Orthorhombic Ba2SrNi2O5 from first principles

The starting structure is that of Sr3Fe2O5 (Immm), with Fe replaced by Ni, and the Sr on one of its sites replaced by Ba.

Method
VASP relaxed the atoms and the lattice in PBE+U, with PBE PAW potentials (O, Ni_pv, Sr_sv, Ba_sv_GW), a 520 eV cutoff, Gaussian smearing of 0.05 eV, U = 6.2 eV on Ni d and 4×4×4 k-points along the computed cell's own vectors. r2SCAN was run once at that geometry, with no U, from the same starting spins. The spins are collinear and spin–orbit coupling is left out, so no moment has an orbital part. An atom's moment is the part within a sphere round it, so the atoms' moments needn't add up to the cell's. In a test, such moments on V to Ni lay typically 0.2 to 0.4 μB from measured ordered moments. In a test, a search of spin orders like the one below ended with antiparallel spins for three in four known antiferromagnets, and with parallel ones for seven in eight ferromagnets.

Computing times, on virtual CPUs of a shared Intel Xeon server
Method | k-points | Work | Runs | Total CPU time
PBE+U (VASP) | 4×4×4 | 1 cell of 20 atoms, relaxed | 11 | 23 h
r2SCAN (VASP) | 4×4×4 | 1 cell of 20 atoms, fixed geometry | 1 | 1.8 h
A total includes any relaxation, mostly from another method's geometry, and further runs for band edges, spin states, other properties or references, whose cells and meshes can differ.

The PBE+U formation energy is against the pure elements, each relaxed by the same method but with no U on Ni. It includes the fitted corrections of Wang et al. (2021) that the Materials Project uses: −0.687 eV for each O and −2.541 eV for each Ni. In a test on known compounds, such values lay typically 0.05 eV per atom from measured enthalpies, and over 0.18 in one case of ten. It doesn't show whether the crystal is stable against other compounds.

Structure
The crystal is orthorhombic (Immm). Its 20-atom cell in fractional coordinates:
a, b, c = 5.556, 5.556, 10.905 Å; α, β, γ = 92.14°, 75.24°, 98.43°
O 0.8162 0 0.3676
O 0.1838 0 0.6324
O 0.1594 0.75 0.1811
O 0.8406 0.25 0.8189
O 0 0 0
O 0.3162 0.5 0.3676
O 0.6838 0.5 0.6324
O 0.6594 0.25 0.1811
O 0.3406 0.75 0.8189
O 0.5 0.5 0
Ni 0.908 0 0.184
Ni 0.092 0 0.816
Ni 0.408 0.5 0.184
Ni 0.592 0.5 0.816
Sr 0.5 0 0
Sr 0 0.5 0
Ba 0.6834 0 0.6332
Ba 0.3166 0 0.3668
Ba 0.1834 0.5 0.6332
Ba 0.8166 0.5 0.3668

Spin moments in μB, in the same order of atoms:
PBE+U: 0.07 −0.07 0.00 0.00 0.00 −0.07 0.07 0.00 0.00 0.00 1.70 −1.70 −1.70 1.70 0.00 0.00 0.00 0.00 0.00 0.00
r2SCAN: 0.13 −0.13 0.00 0.00 0.00 −0.13 0.13 0.00 0.00 0.00 1.51 −1.51 −1.51 1.51 0.00 0.00 0.00 0.00 0.00 0.00

Results
Property | Method and value
Net spin moment of the 20-atom cell | PBE+U gives 0.00 μB, r2SCAN gives 0.01 μB
Formation energy | PBE+U gives −2.169 eV/atom
Volume | PBE+U gives 16.10 Å³ per atom

In PBE+U the state given has antiparallel spins that cancel, and a gap at the computed k-points. Its spins started with sizes of 3 μB on Ni. The cell was doubled to hold this order. The crystal was first relaxed from a start with parallel spins, and two other patterns of signs were then tried at that geometry. The lower lay 76 meV per atom of Ni below the first state, so it was relaxed in its turn and is the one given. The first had parallel spins, with a net moment of 8.00 μB for this cell. An order that wasn't tried may lie lower. The relaxation kept the symmetry of the atoms and their starting spins. Any distortions of under 0.02 Å were then averaged out.